Relaxed structures: Ni2ZnGe

Hydrostatic pressure was applied to Ni2ZnGe. The atoms and the lattice relaxed at each pressure.

Ni2ZnGe (Fm-3m), at 1.5 GPa, relaxed in PBEsol (VASP):
{"group": "Fm-3m", "cell": {"a": 5.712}, "sites": [["Ge", "4b", 0, 0, 0.5], ["Ni", "8c", 0.25, 0.25, 0.25], ["Zn", "4a", 0, 0, 0]]}

Ni2ZnGe (Fm-3m), at 3 GPa, relaxed in PBEsol (VASP):
{"group": "Fm-3m", "cell": {"a": 5.697}, "sites": [["Ge", "4b", 0, 0, 0.5], ["Ni", "8c", 0.25, 0.25, 0.25], ["Zn", "4a", 0, 0, 0]]}

Ni2ZnGe (Fm-3m), at 6 GPa, relaxed in PBEsol (VASP):
{"group": "Fm-3m", "cell": {"a": 5.668}, "sites": [["Ge", "4b", 0, 0, 0.5], ["Ni", "8c", 0.25, 0.25, 0.25], ["Zn", "4a", 0, 0, 0]]}
